Relaxed structures: SrCuP

Superlattices of SrCuP and SrLiP were built with (10-10) interfaces. Each has n planes of Cu and then n of Li, and n was varied. Indices refer to the conventional cell of the ordered crystal (P-6m2). Each stands free: its atoms and lattice relaxed, so the two kinds of layer share one in-plane lattice. The two pure crystals are given unstrained, in the same structure.

SrCuP (P-6m2), relaxed in PBEsol (our DFT code):
{"group": "P-6m2", "cell": {"a": 4.027, "c": 4.301}, "sites": [["Cu", "1d", "1/3", "2/3", 0.5], ["P", "1f", "2/3", "1/3", 0.5], ["Sr", "1a", 0, 0, 0]]}

SrCuP (P-6m2), relaxed in optB86b-vdW (VASP):
{"group": "P-6m2", "cell": {"a": 4.079, "c": 4.298}, "sites": [["Cu", "1d", "1/3", "2/3", 0.5], ["P", "1f", "2/3", "1/3", 0.5], ["Sr", "1a", 0, 0, 0]]}

SrCuP (P-6m2), relaxed in rMS-RPBEl (VASP):
{"group": "P-6m2", "cell": {"a": 4.101, "c": 4.393}, "sites": [["Cu", "1d", "1/3", "2/3", 0.5], ["P", "1f", "2/3", "1/3", 0.5], ["Sr", "1a", 0, 0, 0]]}

SrCuP (P-6m2), relaxed in HSE06 (our DFT code):
{"group": "P-6m2", "cell": {"a": 4.112, "c": 4.302}, "sites": [["Cu", "1d", "1/3", "2/3", 0.5], ["P", "1f", "2/3", "1/3", 0.5], ["Sr", "1a", 0, 0, 0]]}

SrCuP (P-6m2), relaxed in HSE12 (our DFT code):
{"group": "P-6m2", "cell": {"a": 4.114, "c": 4.291}, "sites": [["Cu", "1d", "1/3", "2/3", 0.5], ["P", "1f", "2/3", "1/3", 0.5], ["Sr", "1a", 0, 0, 0]]}

Sr2LiCuP2 (Pmm2), 1 + 1 superlattice, relaxed in PBEsol (our DFT code):
{"group": "Pmm2", "cell": {"a": 4.126, "b": 4.235, "c": 7.172}, "sites": [["Cu", "1b", 0, 0.5, 0.6664], ["Li", "1d", 0.5, 0.5, 0.1693], ["P", "1b", 0, 0.5, 0.3399], ["P", "1d", 0.5, 0.5, 0.8276], ["Sr", "1a", 0, 0, 0.993], ["Sr", "1c", 0.5, 0, 0.5037]]}

Sr2LiCuP2 (Pmm2), 1 + 1 superlattice, relaxed in optB86b-vdW (VASP):
{"group": "Pmm2", "cell": {"a": 4.17, "b": 4.249, "c": 7.236}, "sites": [["Cu", "1b", 0, 0.5, 0.6657], ["Li", "1d", 0.5, 0.5, 0.1696], ["P", "1b", 0, 0.5, 0.3378], ["P", "1d", 0.5, 0.5, 0.8294], ["Sr", "1a", 0, 0, 0.9932], ["Sr", "1c", 0.5, 0, 0.5042]]}

Sr2LiCuP2 (Pmm2), 1 + 1 superlattice, relaxed in rMS-RPBEl (VASP):
{"group": "Pmm2", "cell": {"a": 4.208, "b": 4.331, "c": 7.31}, "sites": [["Cu", "1b", 0, 0.5, 0.6674], ["Li", "1d", 0.5, 0.5, 0.1688], ["P", "1b", 0, 0.5, 0.3396], ["P", "1d", 0.5, 0.5, 0.828], ["Sr", "1a", 0, 0, 0.9919], ["Sr", "1c", 0.5, 0, 0.5042]]}

Sr2LiCuP2 (Pmm2), 1 + 1 superlattice, relaxed in HSE06 (our DFT code):
{"group": "Pmm2", "cell": {"a": 4.184, "b": 4.269, "c": 7.262}, "sites": [["Cu", "1b", 0, 0.5, 0.6655], ["Li", "1d", 0.5, 0.5, 0.1696], ["P", "1b", 0, 0.5, 0.3371], ["P", "1d", 0.5, 0.5, 0.83], ["Sr", "1a", 0, 0, 0.9943], ["Sr", "1c", 0.5, 0, 0.5035]]}

Sr2LiCuP2 (Pmm2), 1 + 1 superlattice, relaxed in HSE12 (our DFT code):
{"group": "Pmm2", "cell": {"a": 4.184, "b": 4.263, "c": 7.261}, "sites": [["Cu", "1b", 0, 0.5, 0.6654], ["Li", "1d", 0.5, 0.5, 0.1696], ["P", "1b", 0, 0.5, 0.3368], ["P", "1d", 0.5, 0.5, 0.8303], ["Sr", "1a", 0, 0, 0.9945], ["Sr", "1c", 0.5, 0, 0.5035]]}

Sr2LiCuP2 (Pmm2), 2 + 2 superlattice, relaxed in r2SCAN (our DFT code):
{"group": "Pmm2", "cell": {"a": 4.167, "b": 4.286, "c": 14.493}, "sites": [["Cu", "1b", 0, 0.5, 0.8294], ["Cu", "1d", 0.5, 0.5, 0.5865], ["Li", "1b", 0, 0.5, 0.3372], ["Li", "1d", 0.5, 0.5, 0.0817], ["P", "1b", 0, 0.5, 0.1666], ["P", "1b", 0, 0.5, 0.6674], ["P", "1d", 0.5, 0.5, 0.4233], ["P", "1d", 0.5, 0.5, 0.9104], ["Sr", "1a", 0, 0, 0.5056], ["Sr", "1a", 0, 0, 0.9927], ["Sr", "1c", 0.5, 0, 0.251], ["Sr", "1c", 0.5, 0, 0.7482]]}

Sr2LiCuP2 (Pmm2), 2 + 2 superlattice, relaxed in PBEsol (our DFT code):
{"group": "Pmm2", "cell": {"a": 4.122, "b": 4.239, "c": 14.355}, "sites": [["Cu", "1b", 0, 0.5, 0.8296], ["Cu", "1d", 0.5, 0.5, 0.5867], ["Li", "1b", 0, 0.5, 0.337], ["Li", "1d", 0.5, 0.5, 0.0812], ["P", "1b", 0, 0.5, 0.1667], ["P", "1b", 0, 0.5, 0.6675], ["P", "1d", 0.5, 0.5, 0.4239], ["P", "1d", 0.5, 0.5, 0.9099], ["Sr", "1a", 0, 0, 0.5056], ["Sr", "1a", 0, 0, 0.9928], ["Sr", "1c", 0.5, 0, 0.2509], ["Sr", "1c", 0.5, 0, 0.7483]]}

Sr2LiCuP2 (Pmm2), 2 + 2 superlattice, relaxed in optB86b-vdW (VASP):
{"group": "Pmm2", "cell": {"a": 4.166, "b": 4.251, "c": 14.481}, "sites": [["Cu", "1b", 0, 0.5, 0.83], ["Cu", "1d", 0.5, 0.5, 0.5861], ["Li", "1b", 0, 0.5, 0.3366], ["Li", "1d", 0.5, 0.5, 0.0818], ["P", "1b", 0, 0.5, 0.1665], ["P", "1b", 0, 0.5, 0.6675], ["P", "1d", 0.5, 0.5, 0.4223], ["P", "1d", 0.5, 0.5, 0.9114], ["Sr", "1a", 0, 0, 0.5053], ["Sr", "1a", 0, 0, 0.9932], ["Sr", "1c", 0.5, 0, 0.2508], ["Sr", "1c", 0.5, 0, 0.7485]]}

Sr2LiCuP2 (Pmm2), 2 + 2 superlattice, relaxed in rMS-RPBEl (VASP):
{"group": "Pmm2", "cell": {"a": 4.207, "b": 4.333, "c": 14.63}, "sites": [["Cu", "1b", 0, 0.5, 0.8296], ["Cu", "1d", 0.5, 0.5, 0.5853], ["Li", "1b", 0, 0.5, 0.3376], ["Li", "1d", 0.5, 0.5, 0.0823], ["P", "1b", 0, 0.5, 0.1669], ["P", "1b", 0, 0.5, 0.6674], ["P", "1d", 0.5, 0.5, 0.4232], ["P", "1d", 0.5, 0.5, 0.9104], ["Sr", "1a", 0, 0, 0.5061], ["Sr", "1a", 0, 0, 0.9922], ["Sr", "1c", 0.5, 0, 0.251], ["Sr", "1c", 0.5, 0, 0.7481]]}

Sr2LiCuP2 (Pmm2), 2 + 2 superlattice, relaxed in HSE06 (our DFT code):
{"group": "Pmm2", "cell": {"a": 4.183, "b": 4.27, "c": 14.528}, "sites": [["Cu", "1b", 0, 0.5, 0.8302], ["Cu", "1d", 0.5, 0.5, 0.5856], ["Li", "1b", 0, 0.5, 0.3364], ["Li", "1d", 0.5, 0.5, 0.0823], ["P", "1b", 0, 0.5, 0.1666], ["P", "1b", 0, 0.5, 0.6671], ["P", "1d", 0.5, 0.5, 0.4214], ["P", "1d", 0.5, 0.5, 0.9122], ["Sr", "1a", 0, 0, 0.5045], ["Sr", "1a", 0, 0, 0.9943], ["Sr", "1c", 0.5, 0, 0.2509], ["Sr", "1c", 0.5, 0, 0.7486]]}

Sr2LiCuP2 (Pmm2), 2 + 2 superlattice, relaxed in HSE12 (our DFT code):
{"group": "Pmm2", "cell": {"a": 4.182, "b": 4.263, "c": 14.525}, "sites": [["Cu", "1b", 0, 0.5, 0.8302], ["Cu", "1d", 0.5, 0.5, 0.5855], ["Li", "1b", 0, 0.5, 0.3363], ["Li", "1d", 0.5, 0.5, 0.0824], ["P", "1b", 0, 0.5, 0.1666], ["P", "1b", 0, 0.5, 0.6671], ["P", "1d", 0.5, 0.5, 0.4212], ["P", "1d", 0.5, 0.5, 0.9124], ["Sr", "1a", 0, 0, 0.5044], ["Sr", "1a", 0, 0, 0.9944], ["Sr", "1c", 0.5, 0, 0.2509], ["Sr", "1c", 0.5, 0, 0.7487]]}

SrLiP (P-6m2), relaxed in r2SCAN (our DFT code):
{"group": "P-6m2", "cell": {"a": 4.283, "c": 4.249}, "sites": [["Li", "1d", "1/3", "2/3", 0.5], ["P", "1f", "2/3", "1/3", 0.5], ["Sr", "1a", 0, 0, 0]]}

SrLiP (P-6m2), relaxed in PBEsol (our DFT code):
{"group": "P-6m2", "cell": {"a": 4.245, "c": 4.19}, "sites": [["Li", "1d", "1/3", "2/3", 0.5], ["P", "1f", "2/3", "1/3", 0.5], ["Sr", "1a", 0, 0, 0]]}

SrLiP (P-6m2), relaxed in optB86b-vdW (VASP):
{"group": "P-6m2", "cell": {"a": 4.272, "c": 4.217}, "sites": [["Li", "1d", "1/3", "2/3", 0.5], ["P", "1f", "2/3", "1/3", 0.5], ["Sr", "1a", 0, 0, 0]]}

SrLiP (P-6m2), relaxed in rMS-RPBEl (VASP):
{"group": "P-6m2", "cell": {"a": 4.326, "c": 4.302}, "sites": [["Li", "1d", "1/3", "2/3", 0.5], ["P", "1f", "2/3", "1/3", 0.5], ["Sr", "1a", 0, 0, 0]]}

SrLiP (P-6m2), relaxed in HSE12 (our DFT code):
{"group": "P-6m2", "cell": {"a": 4.269, "c": 4.236}, "sites": [["Li", "1d", "1/3", "2/3", 0.5], ["P", "1f", "2/3", "1/3", 0.5], ["Sr", "1a", 0, 0, 0]]}
